Relaxed structures: SnSiO4

One point defect at a time was put into SnSiO4: O vacancy (site 1 of 6); O vacancy (site 4 of 6); Sn vacancy (site 1 of 2). The perfect cell has 36 atoms. Its lattice was held, and the atoms relaxed.

A neutral O vacancy (site 1 of 6) in SnSiO4 (P2), 36-atom cell, relaxed in PBEsol:
35
Lattice="-5.7388 5.2742 0.0007 -5.7388 -5.2742 0.0007 4.5531 0 8.3165" pbc="T T T"
Sn -2.974 -2.629 0.001
O -4.601 3.602 0.001
O -4.59 -1.534 0.204
O -2.853 1.488 1.48
O -8.698 1.514 1.571
O -6.157 0.503 1.746
O -0.352 0.55 1.679
Sn -5.572 3.959 1.741
Sn -5.114 -1.122 2.209
Si -1.495 1.444 2.403
Si -7.343 1.322 2.481
O -6.618 -2.362 2.67
O -6.793 2.845 2.79
O -3.92 3.988 2.839
O -2.112 0.66 3.721
O -7.898 0.555 3.809
Si -3.467 4.879 4.13
Si -3.411 -0.189 4.189
O 0.962 0.56 4.468
O -4.735 0.723 4.501
O -2.969 -1.239 5.312
O -3.03 3.951 5.405
O -0.111 2.875 5.527
O -0.15 -2.379 5.708
Si 0.419 1.343 5.786
Si -5.363 1.364 5.881
O -6.574 0.508 6.515
O -0.84 0.613 6.513
Sn -1.419 3.928 6.565
Sn -1.426 -1.228 6.651
O 1.72 1.376 6.778
O -4.058 1.369 6.873
Sn -4.073 -2.64 8.246
O -2.608 -1.404 8.185
O -2.5 3.697 8.271

A neutral O vacancy (site 4 of 6) in SnSiO4 (P2), 36-atom cell, relaxed in PBEsol:
35
Lattice="-5.7388 5.2742 0.0007 -5.7388 -5.2742 0.0007 4.5531 0 8.3165" pbc="T T T"
Sn -8.415 -2.509 0.043
O -6.569 -1.751 0.039
Sn -3.068 -2.383 0.432
O -8.328 1.009 0.853
O -2.776 1.419 1.442
Sn -5.635 3.903 1.603
O -5.836 0.475 1.812
O -0.297 0.52 1.808
Sn -5.223 -1.38 1.979
Si -7.292 1.098 2.132
O -7.1 2.745 2.305
Si -1.514 1.353 2.5
O -6.706 -2.408 2.759
O -4.073 3.841 2.821
O -7.967 0.423 3.438
O -4.108 -1.157 3.604
O -2.086 0.612 3.829
Si -3.47 4.79 4.008
Si -3.464 0.02 4.497
O 1.076 0.524 4.525
O -4.528 1.241 4.729
O -1.036 -2.624 5.108
O -2.931 3.919 5.262
O -0.401 2.443 5.592
Si -5.689 1.617 5.782
Si 0.638 1.241 5.92
O -3.055 -0.521 5.985
Sn -1.319 -1.28 6.514
O -6.348 0.326 6.472
Sn -1.399 3.839 6.488
O -3.757 -3.49 6.681
O -0.083 0.166 6.93
O 0.522 -2.632 7.013
O -2.494 3.735 8.181
O 0.049 3.532 8.286

A neutral Sn vacancy (site 1 of 2) in SnSiO4 (P2), 36-atom cell, spin-polarized, relaxed in PBEsol:
35
Lattice="-5.7388 5.2742 0.0007 -5.7388 -5.2742 0.0007 4.5531 0 8.3165" pbc="T T T"
O -7.004 -1.597 0.048
Sn -2.877 2.564 0
O -4.482 -1.566 0.249
O -8.81 1.314 0.636
Sn -5.832 4.003 1.443
O -6.224 0.588 1.628
O -0.413 0.654 1.636
O -2.951 1.45 1.583
Sn -5.481 -1.226 1.898
Si -7.574 1.373 1.975
O -1.506 -2.371 2.315
Si -1.582 1.393 2.495
O -6.794 -2.368 2.805
O -4.403 3.854 2.842
O -8.52 0.686 3.052
O -4.102 -1.077 3.29
O -2.004 0.566 3.82
Si -3.732 4.908 3.884
Si -3.202 -0.372 4.429
O 0.806 0.569 4.492
O -2.832 4.206 5.024
O -4.154 0.678 5.263
O -2.528 -1.426 5.468
O -0.153 2.901 5.51
Si 0.382 1.391 5.82
O 0.314 -2.372 5.993
Si -5.095 1.373 6.34
Sn -1.456 4.053 6.419
O -6.443 0.589 6.693
O -0.778 0.644 6.682
O 1.753 1.456 6.729
Sn -1.104 -1.281 6.871
O -3.854 1.326 7.675
O -2.465 3.733 8.067
O 0.058 3.667 8.262
